Relaxed structures: ZnTe

Biaxial strain was applied to ZnTe in the (11-20) plane. Positive strain is tensile. The atoms and the rest of the lattice relaxed, so that the only stress is the imposed one.

ZnTe (P63mc), +1% biaxial strain in the (11-20) plane, relaxed in HSE06 (our DFT code):
{"group": "Cmc2_1", "cell": {"a": 4.306, "b": 7.585, "c": 7.203}, "sites": [["Te", "4a", 0, 0.3355, 0.1212], ["Zn", "4a", 0, 0.3331, 0.4938]]}

ZnTe (P63mc), +1% biaxial strain in the (11-20) plane, relaxed in PBEsol (our DFT code):
{"group": "Cmc2_1", "cell": {"a": 4.247, "b": 7.484, "c": 7.113}, "sites": [["Te", "4a", 0, 0.3355, 0.1213], ["Zn", "4a", 0, 0.3332, 0.4937]]}

ZnTe (P63mc), +1% biaxial strain in the (11-20) plane, relaxed in r2SCAN (our DFT code):
{"group": "Cmc2_1", "cell": {"a": 4.283, "b": 7.543, "c": 7.172}, "sites": [["Te", "4a", 0, 0.3355, 0.1213], ["Zn", "4a", 0, 0.333, 0.4937]]}

ZnTe (P63mc), +1% biaxial strain in the (11-20) plane, relaxed in PBEsol+D3(BJ) (SIESTA):
{"group": "Cmc2_1", "cell": {"a": 4.244, "b": 7.487, "c": 7.087}, "sites": [["Te", "4a", 0, 0.3368, 0.121], ["Zn", "4a", 0, 0.3323, 0.494]]}

ZnTe (P63mc), +2% biaxial strain in the (11-20) plane, relaxed in HSE06 (our DFT code):
{"group": "Cmc2_1", "cell": {"a": 4.279, "b": 7.66, "c": 7.274}, "sites": [["Te", "4a", 0, 0.3373, 0.1216], ["Zn", "4a", 0, 0.3329, 0.4934]]}

ZnTe (P63mc), +2% biaxial strain in the (11-20) plane, relaxed in PBEsol (our DFT code):
{"group": "Cmc2_1", "cell": {"a": 4.219, "b": 7.558, "c": 7.183}, "sites": [["Te", "4a", 0, 0.3375, 0.1219], ["Zn", "4a", 0, 0.333, 0.4931]]}

ZnTe (P63mc), +2% biaxial strain in the (11-20) plane, relaxed in r2SCAN (our DFT code):
{"group": "Cmc2_1", "cell": {"a": 4.256, "b": 7.618, "c": 7.243}, "sites": [["Te", "4a", 0, 0.3374, 0.1218], ["Zn", "4a", 0, 0.3329, 0.4932]]}

ZnTe (P63mc), +2% biaxial strain in the (11-20) plane, relaxed in PBEsol+D3(BJ) (SIESTA):
{"group": "Cmc2_1", "cell": {"a": 4.208, "b": 7.562, "c": 7.157}, "sites": [["Te", "4a", 0, 0.339, 0.1218], ["Zn", "4a", 0, 0.3322, 0.4932]]}

ZnTe (P63mc), +3% biaxial strain in the (11-20) plane, relaxed in WC (GPAW):
{"group": "Cmc2_1", "cell": {"a": 4.184, "b": 7.616, "c": 7.239}, "sites": [["Te", "4a", 0, 0.3392, 0.1224], ["Zn", "4a", 0, 0.333, 0.4926]]}

ZnTe (P63mc), +3% biaxial strain in the (11-20) plane, relaxed in PBEsol+D3(BJ) (SIESTA):
{"group": "Cmc2_1", "cell": {"a": 4.176, "b": 7.636, "c": 7.227}, "sites": [["Te", "4a", 0, 0.3416, 0.1225], ["Zn", "4a", 0, 0.3315, 0.4925]]}

ZnTe (P63mc), +3% biaxial strain in the (11-20) plane, other dimensions held, relaxed in PBEsol+D3(BJ) (SIESTA):
{"group": "Cmc2_1", "cell": {"a": 4.28, "b": 7.636, "c": 7.227}, "sites": [["Te", "4a", 0, 0.3375, 0.1213], ["Zn", "4a", 0, 0.3325, 0.4937]]}
